Relaxed structures: FeSe

In FeSe, one Se atom in 16 was replaced by Sb or Bi. All runs used one cell of 32 atoms, in which the atoms and the lattice relaxed.

Sb substituting for Se in FeSe (P63/mmc), 1 in 16, spin-polarized, relaxed in PBE (VASP):
{"group": "P-6m2", "cell": {"a": 7.695, "c": 10.034}, "sites": [["Fe", "2i", "2/3", "1/3", 0.1256], ["Fe", "2i", "2/3", "1/3", 0.3737], ["Fe", "6n", 0.1651, 0.3303, 0.3756], ["Fe", "6n", 0.1737, 0.3474, 0.1264], ["Sb", "1a", 0, 0, 0], ["Se", "1b", 0, 0, 0.5], ["Se", "2h", "1/3", "2/3", 0.2599], ["Se", "3j", 0.0054, 0.5027, 0], ["Se", "3k", 0.5019, 0.0037, 0.5], ["Se", "6n", 0.3309, 0.1654, 0.2444]]}

Bi substituting for Se in FeSe (P63/mmc), 1 in 16, spin-polarized, relaxed in PBE (VASP):
{"group": "P-6m2", "cell": {"a": 7.7, "c": 10.133}, "sites": [["Bi", "1a", 0, 0, 0], ["Fe", "2i", "2/3", "1/3", 0.1272], ["Fe", "2i", "2/3", "1/3", 0.3726], ["Fe", "6n", 0.1639, 0.3278, 0.376], ["Fe", "6n", 0.1811, 0.3622, 0.1315], ["Se", "1b", 0, 0, 0.5], ["Se", "2h", "1/3", "2/3", 0.2743], ["Se", "3j", 0.0059, 0.5029, 0], ["Se", "3k", 0.5041, 0.0083, 0.5], ["Se", "6n", 0.3314, 0.1657, 0.2446]]}
